Relaxed structures: TiO2

Shear strain was applied to TiO2 between [100] and [001]. The strain is the decrease of the right angle between them, in hundredths of a radian. Only the atoms relaxed in the strained cells.

TiO2 (Pnma), +0.75% shear strain between [100] and [001], relaxed in PBEsol:
{"group": "P2_1/m", "cell": {"a": 5.923, "b": 3.725, "c": 8.986, "beta": 90.43}, "sites": [["O", "2e", 0.0374, 0.75, 0.5824], ["O", "2e", 0.2478, 0.75, 0.2608], ["O", "2e", 0.2527, 0.25, 0.7606], ["O", "2e", 0.4592, 0.25, 0.0817], ["Ti", "2e", 0.0055, 0.25, 0.6358], ["Ti", "2e", 0.4923, 0.75, 0.1356]]}

TiO2 (Pnma), +1.5% shear strain between [100] and [001], relaxed in PBEsol:
{"group": "P2_1/m", "cell": {"a": 5.923, "b": 3.725, "c": 8.987, "beta": 90.86}, "sites": [["O", "2e", 0.0357, 0.75, 0.5827], ["O", "2e", 0.2473, 0.75, 0.2604], ["O", "2e", 0.2537, 0.25, 0.7602], ["O", "2e", 0.4576, 0.25, 0.0813], ["Ti", "2e", 0.0048, 0.25, 0.6359], ["Ti", "2e", 0.4909, 0.75, 0.1355]]}

TiO2 (Pnma), +2.25% shear strain between [100] and [001], relaxed in PBEsol:
{"group": "P2_1/m", "cell": {"a": 5.924, "b": 3.725, "c": 8.987, "beta": 91.29}, "sites": [["O", "2e", 0.0334, 0.75, 0.583], ["O", "2e", 0.2476, 0.75, 0.2603], ["O", "2e", 0.2539, 0.25, 0.76], ["O", "2e", 0.4563, 0.25, 0.081], ["Ti", "2e", 0.0036, 0.25, 0.636], ["Ti", "2e", 0.4899, 0.75, 0.1354]]}
